Relaxed structures: NbPS

A uniaxial stress strained NbPS along [100]. Positive strain is tensile. The atoms and the rest of the lattice relaxed, so that the only stress is the imposed one.

NbPS (Immm), +0.5% uniaxial strain along [100], relaxed in PBEsol (VASP):
{"group": "Immm", "cell": {"a": 3.413, "b": 4.682, "c": 11.869}, "sites": [["Nb", "4j", 0, 0.5, 0.1246], ["P", "4h", 0, 0.2624, 0.5], ["S", "4i", 0, 0, 0.212]]}

NbPS (Immm), +1% uniaxial strain along [100], relaxed in PBEsol (VASP):
{"group": "Immm", "cell": {"a": 3.43, "b": 4.679, "c": 11.846}, "sites": [["Nb", "4j", 0, 0.5, 0.1245], ["P", "4h", 0, 0.2622, 0.5], ["S", "4i", 0, 0, 0.2122]]}

NbPS (Immm), +1.5% uniaxial strain along [100], relaxed in PBEsol (VASP):
{"group": "Immm", "cell": {"a": 3.447, "b": 4.677, "c": 11.823}, "sites": [["Nb", "4j", 0, 0.5, 0.1244], ["P", "4h", 0, 0.262, 0.5], ["S", "4i", 0, 0, 0.2124]]}

NbPS (Immm), +1.5% uniaxial strain along [100], other dimensions held, relaxed in PBEsol (VASP):
{"group": "Immm", "cell": {"a": 3.447, "b": 4.684, "c": 11.892}, "sites": [["Nb", "4j", 0, 0.5, 0.1242], ["P", "4h", 0, 0.2618, 0.5], ["S", "4i", 0, 0, 0.2127]]}
